Relaxed structures: ScTiNi4Al2

In ScTiNi4Al2, a fraction x of the Sc atoms was replaced by Zr. Every composition used one cell of 16 atoms with 2 of these sites, and the atoms and the lattice relaxed.

ScTiNi4Al2 (P4/mmm), relaxed in PBEsol (VASP):
{"group": "P4/mmm", "cell": {"a": 4.169, "c": 5.93}, "sites": [["Al", "1b", 0, 0, 0.5], ["Al", "1c", 0.5, 0.5, 0], ["Ni", "4i", 0, 0.5, 0.2661], ["Sc", "1a", 0, 0, 0], ["Ti", "1d", 0.5, 0.5, 0.5]]}

ZrScTi2Ni8Al4 (I4/mmm), relaxed in PBEsol (VASP):
{"group": "I4/mmm", "cell": {"a": 5.904, "c": 11.952}, "sites": [["Al", "4c", 0, 0.5, 0], ["Al", "4e", 0, 0, 0.2517], ["Ni", "16m", 0.2483, 0.2483, 0.1338], ["Sc", "2b", 0, 0, 0.5], ["Ti", "4d", 0, 0.5, 0.25], ["Zr", "2a", 0, 0, 0]]}

ZrTiNi4Al2 (P4/mmm), relaxed in r2SCAN (VASP):
{"group": "P4/mmm", "cell": {"a": 4.199, "c": 6.029}, "sites": [["Al", "1b", 0, 0, 0.5], ["Al", "1c", 0.5, 0.5, 0], ["Ni", "4i", 0, 0.5, 0.2681], ["Ti", "1d", 0.5, 0.5, 0.5], ["Zr", "1a", 0, 0, 0]]}

ZrTiNi4Al2 (P4/mmm), relaxed in PBEsol (VASP):
{"group": "P4/mmm", "cell": {"a": 4.183, "c": 6.003}, "sites": [["Al", "1b", 0, 0, 0.5], ["Al", "1c", 0.5, 0.5, 0], ["Ni", "4i", 0, 0.5, 0.2678], ["Ti", "1d", 0.5, 0.5, 0.5], ["Zr", "1a", 0, 0, 0]]}
